MgCdHg3Se5 (Imm2)

MgCdHg3Se5 was modelled from MgCdHg3Te5 (Imm2; itself made from MgHg4Te5 by substitution) by replacing Te by Se.

We optimised the atoms and lattice with plane-wave PBEsol in our DFT code, keeping the symmetry. We then ran the hybrid HSE06+D3(BJ) (VASP) on the result. For comparison we relaxed it with the machine-learned potential PET-OMat-S and r2SCAN (our DFT code).

Computing times, on virtual CPUs of a shared Intel Xeon (Granite Rapids) server
Method | k-points | One run
PBEsol (our DFT code) | 6×6×6 | 4.3 min on 1 CPU
r2SCAN (our DFT code) | 6×6×6 | 2.8 min on 2 CPUs
HSE06+D3(BJ) (VASP) | 3×3×3 | not given
PET-OMat-S | n/a | under 1 s on 1 CPU
One run is the wall time to compute the 10-atom cell from scratch, at fixed geometry with those k-points, plus any analysis of its bands, orbitals and charges, which differs between methods.

Spin-orbit coupling is left out of the properties listed below, though the crystal holds Hg.

The crystal is orthorhombic (Imm2). Its primitive cell in fractional coordinates:
a, b, c = 4.321, 4.321, 15.376 Å; α, β, γ = 98.08°, 81.92°, 90°
Mg 0.5002 0.4998 0.9995
Cd 0.6991 0.3009 0.6018
Se 0.7491 0.7509 0.5017
Se 0.1491 0.3509 0.7018
Se 0.5468 0.9532 0.9065
Se 0.9537 0.5463 0.0926
Se 0.3513 0.1487 0.2973
Hg 0.9025 0.0975 0.1951
Hg 0.3003 0.6997 0.3994
Hg 0.0979 0.9021 0.8041

Mg has 4 Se at 2.58 Å; Cd has 4 Se at 2.63 Å; Hg has 4 Se at 2.65 to 2.66 Å.

Property | PBEsol | HSE06+D3(BJ) | PET-OMat-S | r2SCAN
Band gap (eV) | 0.00 | 0.83 | n/a | 0.30
Formation energy (eV/atom) | −0.473 | n/a | −0.484 | n/a
Volume per atom (Å³) | 28.14 | n/a | 29.81 | 28.72
Bulk modulus (GPa) | 50 | n/a | 43 | n/a
Shear modulus (GPa) | 14 | n/a | 15 | n/a
Debye temperature from elasticity (K) | 162 | n/a | 166 | n/a
Highest TO phonon at Γ (cm⁻¹) | 283 | n/a | 273 | 288

It has no band gap in PBEsol.

At 0 K, PBEsol finds no imaginary vibration at the zone centre.